Relaxed structures: CoAg3Al3

One point defect at a time was put into CoAg3Al3: Al vacancy (site 3 of 3); Ag vacancy (site 1 of 3). The perfect cell has 28 atoms. Its lattice was held, and the atoms relaxed.

CoAg3Al3 (R3m), spin-polarized, relaxed in PBEsol:
{"group": "R3m", "cell": {"a": 2.844, "c": 45.624}, "sites": [["Ag", "3a", 0, 0, 0.4291], ["Ag", "3a", 0, 0, 0.5749], ["Ag", "3a", 0, 0, 0.7097], ["Al", "3a", 0, 0, 0.1438], ["Al", "3a", 0, 0, 0.8601], ["Al", "3a", 0, 0, 0.9937], ["Co", "3a", 0, 0, 0.2886]]}

A neutral Al vacancy (site 3 of 3) in CoAg3Al3 (R3m), 28-atom cell, spin-polarized, relaxed in PBEsol (doubtful: the cells may differ in a second way, such as a distortion that only some of them made, so their differences needn't come from the stated change):
{"group": "R3m", "cell": {"a": 5.688, "c": 45.624}, "sites": [["Ag", "3a", 0, 0, 0.2901], ["Ag", "3a", 0, 0, 0.4283], ["Ag", "3a", 0, 0, 0.5697], ["Ag", "9b", 0.0009, 0.5004, 0.5711], ["Ag", "9b", 0.1675, 0.335, 0.6238], ["Ag", "9b", 0.1676, 0.3352, 0.7577], ["Al", "3a", 0, 0, 0.011], ["Al", "3a", 0, 0, 0.8561], ["Al", "9b", 0.0052, 0.5026, 0.8552], ["Al", "9b", 0.1672, 0.3343, 0.3386], ["Al", "9b", 0.1684, 0.3368, 0.473], ["Co", "3a", 0, 0, 0.7099], ["Co", "9b", 0.1878, 0.3756, 0.0455]]}

A neutral Al vacancy (site 3 of 3) in CoAg3Al3 (R3m), 28-atom cell, spin-polarized, relaxed in r2SCAN (doubtful):
{"group": "R3m", "cell": {"a": 5.714, "c": 46.355}, "sites": [["Ag", "3a", 0, 0, 0.4307], ["Ag", "3a", 0, 0, 0.573], ["Ag", "3a", 0, 0, 0.7099], ["Ag", "9b", 0.0015, 0.5008, 0.5738], ["Ag", "9b", 0.1669, 0.3338, 0.0433], ["Ag", "9b", 0.167, 0.3341, 0.7624], ["Al", "3a", 0, 0, 0.1442], ["Al", "3a", 0, 0, 0.9941], ["Al", "9b", 0.0001, 0.5, 0.9946], ["Al", "9b", 0.0003, 0.5001, 0.8596], ["Al", "9b", 0.169, 0.3381, 0.4783], ["Co", "3a", 0, 0, 0.2884], ["Co", "9b", 0.0045, 0.5022, 0.2877]]}

A neutral Ag vacancy (site 1 of 3) in CoAg3Al3 (R3m), 28-atom cell, spin-polarized, relaxed in PBEsol (doubtful: the cells may differ in a second way, such as a distortion that only some of them made, so their differences needn't come from the stated change):
{"group": "R3m", "cell": {"a": 5.688, "c": 45.624}, "sites": [["Ag", "3a", 0, 0, 0.4213], ["Ag", "3a", 0, 0, 0.5713], ["Ag", "9b", 0.004, 0.502, 0.2902], ["Ag", "9b", 0.1667, 0.3334, 0.759], ["Ag", "9b", 0.1673, 0.3346, 0.9055], ["Al", "3a", 0, 0, 0.0017], ["Al", "3a", 0, 0, 0.1405], ["Al", "3a", 0, 0, 0.8564], ["Al", "9b", 0.0034, 0.5017, 0.1396], ["Al", "9b", 0.1667, 0.3335, 0.1904], ["Al", "9b", 0.1676, 0.3352, 0.3402], ["Co", "3a", 0, 0, 0.7122], ["Co", "9b", 0.0415, 0.5208, 0.7104]]}

A neutral Ag vacancy (site 1 of 3) in CoAg3Al3 (R3m), 28-atom cell, spin-polarized, relaxed in r2SCAN (doubtful):
{"group": "R3m", "cell": {"a": 5.714, "c": 46.355}, "sites": [["Ag", "3a", 0, 0, 0.4291], ["Ag", "3a", 0, 0, 0.5768], ["Ag", "9b", 0.0001, 0.5001, 0.5736], ["Ag", "9b", 0.0008, 0.5004, 0.4283], ["Ag", "9b", 0.1678, 0.3356, 0.0436], ["Al", "3a", 0, 0, 0.144], ["Al", "3a", 0, 0, 0.8586], ["Al", "3a", 0, 0, 0.9979], ["Al", "9b", 0.0004, 0.5002, 0.1433], ["Al", "9b", 0.1668, 0.3337, 0.3283], ["Al", "9b", 0.1679, 0.3357, 0.1927], ["Co", "3a", 0, 0, 0.2876], ["Co", "9b", 0.1806, 0.3612, 0.6223]]}
